Relaxed structures: Mg4Co

In Mg4Co, one Co atom in 6 was replaced by Mn, Fe or Ni. All runs used one cell of 30 atoms, in which the atoms and the lattice relaxed.

Mg4Co (C2/c), spin-polarized, relaxed in r2SCAN (doubtful):
{"group": "C2/c", "cell": {"a": 7.836, "b": 12.848, "c": 5.098, "beta": 130.53}, "sites": [["Co", "4e", 0, 0, 0.75], ["Mg", "8f", 0.1472, 0.1752, 0.1472], ["Mg", "8f", 0.1606, 0.4146, 0.1605]]}

Mn substituting for Co in Mg4Co (C2/c), 1 in 6, spin-polarized, relaxed in PBEsol:
{"group": "C2", "cell": {"a": 7.894, "b": 12.693, "c": 11.877, "beta": 100.55}, "sites": [["Co", "2a", 0, 0.7502, 0], ["Co", "4c", 0.1636, 0.7501, 0.8372], ["Co", "4c", 0.1688, 0.25, 0.3317], ["Mg", "4c", 0.0137, 0.0732, 0.637], ["Mg", "4c", 0.0158, 0.9234, 0.1317], ["Mg", "4c", 0.0236, 0.8298, 0.641], ["Mg", "4c", 0.0297, 0.168, 0.1377], ["Mg", "4c", 0.1375, 0.3383, 0.7009], ["Mg", "4c", 0.1421, 0.6675, 0.1963], ["Mg", "4c", 0.1513, 0.5788, 0.7042], ["Mg", "4c", 0.156, 0.4228, 0.1998], ["Mg", "4c", 0.1813, 0.5777, 0.9673], ["Mg", "4c", 0.1881, 0.6626, 0.4745], ["Mg", "4c", 0.1891, 0.4241, 0.4641], ["Mg", "4c", 0.194, 0.334, 0.9717], ["Mn", "2b", 0, 0.2494, 0.5]]}

Mn substituting for Co in Mg4Co (C2/c), 1 in 6, spin-polarized, relaxed in r2SCAN (doubtful):
{"group": "C2", "cell": {"a": 7.864, "b": 12.952, "c": 11.863, "beta": 100.79}, "sites": [["Co", "2a", 0, 0.7504, 0], ["Co", "4c", 0.1691, 0.2506, 0.3257], ["Co", "4c", 0.1711, 0.7504, 0.8374], ["Mg", "4c", 0.0134, 0.0692, 0.6376], ["Mg", "4c", 0.015, 0.924, 0.131], ["Mg", "4c", 0.0184, 0.8301, 0.6393], ["Mg", "4c", 0.0218, 0.1623, 0.1345], ["Mg", "4c", 0.1407, 0.3422, 0.7041], ["Mg", "4c", 0.1452, 0.6679, 0.1989], ["Mg", "4c", 0.1511, 0.5768, 0.7049], ["Mg", "4c", 0.1571, 0.4273, 0.1989], ["Mg", "4c", 0.1797, 0.5755, 0.9669], ["Mg", "4c", 0.1841, 0.6601, 0.4746], ["Mg", "4c", 0.1887, 0.3362, 0.9691], ["Mg", "4c", 0.1898, 0.4272, 0.463], ["Mn", "2b", 0, 0.2496, 0.5]]}

Fe substituting for Co in Mg4Co (C2/c), 1 in 6, spin-polarized, relaxed in PBEsol:
{"group": "C2", "cell": {"a": 7.876, "b": 12.654, "c": 11.859, "beta": 100.77}, "sites": [["Co", "2a", 0, 0.7504, 0], ["Co", "4c", 0.1627, 0.7502, 0.8374], ["Co", "4c", 0.1647, 0.2498, 0.3351], ["Fe", "2b", 0, 0.2494, 0.5], ["Mg", "4c", 0.0146, 0.0756, 0.6338], ["Mg", "4c", 0.0152, 0.9238, 0.1326], ["Mg", "4c", 0.028, 0.8308, 0.64], ["Mg", "4c", 0.0302, 0.1685, 0.1389], ["Mg", "4c", 0.1399, 0.336, 0.6966], ["Mg", "4c", 0.1417, 0.6661, 0.1956], ["Mg", "4c", 0.1516, 0.5795, 0.7024], ["Mg", "4c", 0.1531, 0.4211, 0.2008], ["Mg", "4c", 0.1822, 0.5777, 0.9669], ["Mg", "4c", 0.1838, 0.4222, 0.4658], ["Mg", "4c", 0.192, 0.6643, 0.4721], ["Mg", "4c", 0.1939, 0.3344, 0.9711]]}

Fe substituting for Co in Mg4Co (C2/c), 1 in 6, spin-polarized, relaxed in r2SCAN (doubtful):
{"group": "C2", "cell": {"a": 7.84, "b": 12.901, "c": 11.834, "beta": 100.9}, "sites": [["Co", "2a", 0, 0.7503, 0], ["Co", "4c", 0.1667, 0.2499, 0.3286], ["Co", "4c", 0.1729, 0.7503, 0.8372], ["Fe", "2b", 0, 0.2492, 0.5], ["Mg", "4c", 0.0152, 0.9241, 0.1322], ["Mg", "4c", 0.0154, 0.0728, 0.6344], ["Mg", "4c", 0.0205, 0.1629, 0.1353], ["Mg", "4c", 0.0215, 0.8315, 0.6382], ["Mg", "4c", 0.1409, 0.3393, 0.6988], ["Mg", "4c", 0.143, 0.6679, 0.1984], ["Mg", "4c", 0.1521, 0.5766, 0.7033], ["Mg", "4c", 0.1553, 0.4271, 0.2012], ["Mg", "4c", 0.1807, 0.5761, 0.9668], ["Mg", "4c", 0.1854, 0.4235, 0.4657], ["Mg", "4c", 0.1884, 0.3373, 0.9686], ["Mg", "4c", 0.189, 0.6611, 0.4725]]}

Ni substituting for Co in Mg4Co (C2/c), 1 in 6, spin-polarized, relaxed in PBEsol:
{"group": "C2", "cell": {"a": 7.936, "b": 12.552, "c": 11.866, "beta": 100.11}, "sites": [["Co", "2a", 0, 0.75, 0], ["Co", "4c", 0.1679, 0.7498, 0.833], ["Co", "4c", 0.1783, 0.25, 0.3239], ["Mg", "4c", 0.0138, 0.0814, 0.6338], ["Mg", "4c", 0.0169, 0.9215, 0.1321], ["Mg", "4c", 0.0227, 0.8346, 0.6394], ["Mg", "4c", 0.0282, 0.1653, 0.1365], ["Mg", "4c", 0.1287, 0.3294, 0.6939], ["Mg", "4c", 0.137, 0.6692, 0.1952], ["Mg", "4c", 0.1503, 0.5744, 0.7013], ["Mg", "4c", 0.1542, 0.4249, 0.1993], ["Mg", "4c", 0.1802, 0.5774, 0.9666], ["Mg", "4c", 0.1826, 0.4203, 0.4646], ["Mg", "4c", 0.1952, 0.3323, 0.9719], ["Mg", "4c", 0.198, 0.6694, 0.4764], ["Ni", "2b", 0, 0.25, 0.5]]}

Ni substituting for Co in Mg4Co (C2/c), 1 in 6, spin-polarized, relaxed in r2SCAN (doubtful):
{"group": "C2", "cell": {"a": 7.887, "b": 12.769, "c": 11.844, "beta": 100.04}, "sites": [["Co", "2a", 0, 0.7497, 0], ["Co", "4c", 0.1653, 0.2517, 0.3244], ["Co", "4c", 0.1761, 0.7508, 0.8385], ["Mg", "4c", 0.0152, 0.9225, 0.1323], ["Mg", "4c", 0.016, 0.076, 0.6321], ["Mg", "4c", 0.0206, 0.1603, 0.1349], ["Mg", "4c", 0.0253, 0.8318, 0.639], ["Mg", "4c", 0.1387, 0.6686, 0.1963], ["Mg", "4c", 0.1401, 0.3333, 0.6934], ["Mg", "4c", 0.1516, 0.5751, 0.7018], ["Mg", "4c", 0.1527, 0.4276, 0.1994], ["Mg", "4c", 0.1804, 0.5748, 0.9664], ["Mg", "4c", 0.1827, 0.4243, 0.4654], ["Mg", "4c", 0.1882, 0.3353, 0.967], ["Mg", "4c", 0.1952, 0.6678, 0.4734], ["Ni", "2b", 0, 0.2509, 0.5]]}
